Relaxed structures: IrSn4

The outermost plane of Sn on both faces of a (100) film of IrSn4 was replaced by Ga, Ge or Pb. The film has 20 atoms in its cell. They relaxed, at the in-plane lattice that an earlier step gave it.

A (100) film of IrSn4, about 13 Å thick, relaxed in PBEsol:
20
Lattice="6.3336 0 0 0 5.6686 0 0 0 24.7107" pbc="T T F"
Sn 5.131 0.914 6.422
Sn 1.203 4.756 6.422
Ir 3.167 0 7.833
Sn 1.046 1.459 8.609
Sn 5.288 4.21 8.608
Sn 4.337 1.512 9.677
Sn 1.997 4.157 9.676
Ir 0 0 10.779
Sn 2.057 1.455 11.876
Sn 4.277 4.213 11.876
Sn 5.223 1.455 12.835
Sn 1.11 4.213 12.834
Ir 3.167 0 13.931
Sn 1.17 1.512 15.034
Sn 5.164 4.156 15.034
Sn 4.213 1.458 16.102
Sn 2.121 4.21 16.102
Ir 0 0 16.878
Sn 1.964 0.912 18.289
Sn 4.37 4.754 18.289

A (100) film of IrSn4, about 13 Å thick, with Ga for the outermost Sn, relaxed in PBEsol:
20
Lattice="6.3336 0 0 0 5.6686 0 0 0 24.8673" pbc="T T F"
Ga 5.134 0.532 6.662
Ga 1.203 5.139 6.658
Ir 3.168 0 7.938
Sn 1.09 1.547 8.774
Sn 5.244 4.121 8.775
Sn 4.32 1.49 9.785
Sn 2.013 4.178 9.784
Ir 0 0 10.846
Sn 2.07 1.465 11.932
Sn 4.263 4.204 11.932
Sn 5.237 1.465 12.935
Sn 1.097 4.204 12.935
Ir 3.167 0 14.021
Sn 1.154 1.491 15.084
Sn 5.18 4.178 15.083
Sn 4.256 1.548 16.092
Sn 2.077 4.122 16.093
Ir 6.333 0 16.929
Ga 1.964 0.53 18.209
Ga 4.366 5.137 18.206

A (100) film of IrSn4, about 13 Å thick, with Ge for the outermost Sn, relaxed in PBEsol:
20
Lattice="6.3336 0 0 0 5.6686 0 0 0 24.8673" pbc="T T F"
Ge 5.194 0.589 6.693
Ge 1.139 5.078 6.694
Ir 3.167 -0.001 7.826
Sn 1.026 1.485 8.717
Sn 5.307 4.183 8.718
Sn 4.299 1.466 9.741
Sn 2.035 4.202 9.742
Ir 0 0 10.868
Sn 2.057 1.458 11.95
Sn 4.277 4.21 11.95
Sn 5.224 1.458 12.917
Sn 1.11 4.21 12.917
Ir 3.167 0 13.999
Sn 1.132 1.467 15.126
Sn 5.201 4.203 15.126
Sn 4.193 1.486 16.15
Sn 2.141 4.184 16.15
Ir 0 0.001 17.041
Ge 2.028 0.591 18.174
Ge 4.306 5.079 18.174

A (100) film of IrSn4, about 13 Å thick, with Pb for the outermost Sn, relaxed in PBEsol:
20
Lattice="6.3336 0 0 0 5.6686 0 0 0 24.8673" pbc="T T F"
Pb 5.107 1.096 6.433
Pb 1.223 4.595 6.428
Ir 3.168 0.001 7.934
Sn 1.057 1.442 8.687
Sn 5.278 4.227 8.683
Sn 4.351 1.529 9.758
Sn 1.983 4.14 9.756
Ir 0 5.668 10.859
Sn 2.06 1.456 11.952
Sn 4.273 4.213 11.952
Sn 5.228 1.456 12.916
Sn 1.106 4.213 12.915
Ir 3.167 0.001 14.009
Sn 1.184 1.529 15.112
Sn 5.149 4.14 15.109
Sn 4.223 1.441 16.184
Sn 2.11 4.227 16.18
Ir 6.333 5.668 16.934
Pb 1.944 1.073 18.439
Pb 4.394 4.573 18.434
